Relaxed structures: AlB3N4

In AlB3N4, every Al atom was replaced by Sc, In or Sb. Each began in the structure of AlB3N4, and the atoms and the lattice relaxed within its symmetry.

AlB3N4 (Pmm2), unstable to distortion according to a learned potential, relaxed in rev-vdW-DF2 (VASP):
{"group": "Pmm2", "cell": {"a": 2.644, "b": 6.653, "c": 4.713}, "sites": [["Al", "1d", 0.5, 0.5, 0.4732], ["B", "1a", 0, 0, 0.019], ["B", "1b", 0, 0.5, 0.9775], ["B", "1c", 0.5, 0, 0.5222], ["N", "1a", 0, 0, 0.3545], ["N", "1b", 0, 0.5, 0.6873], ["N", "1c", 0.5, 0, 0.8537], ["N", "1d", 0.5, 0.5, 0.1126]]}

ScB3N4 (Pmm2), unstable to distortion according to a learned potential, relaxed in rev-vdW-DF2 (VASP):
{"group": "Pmm2", "cell": {"a": 2.663, "b": 6.244, "c": 5.111}, "sites": [["B", "1a", 0, 0, 0.0137], ["B", "1b", 0, 0.5, 0.9678], ["B", "1c", 0.5, 0, 0.5344], ["N", "1a", 0, 0, 0.3795], ["N", "1b", 0, 0.5, 0.6993], ["N", "1c", 0.5, 0, 0.8669], ["N", "1d", 0.5, 0.5, 0.0833], ["Sc", "1d", 0.5, 0.5, 0.455]]}

SbB3N4 (Pmm2), held on the lattice of AlB3N4, relaxed in rev-vdW-DF2 (VASP):
{"group": "Pmm2", "cell": {"a": 2.644, "b": 6.653, "c": 4.713}, "sites": [["B", "1a", 0, 0, 0.9424], ["B", "1b", 0, 0.5, 0.0759], ["B", "1c", 0.5, 0, 0.4405], ["N", "1a", 0, 0, 0.2712], ["N", "1b", 0, 0.5, 0.8042], ["N", "1c", 0.5, 0, 0.7752], ["N", "1d", 0.5, 0.5, 0.1512], ["Sb", "1d", 0.5, 0.5, 0.5395]]}
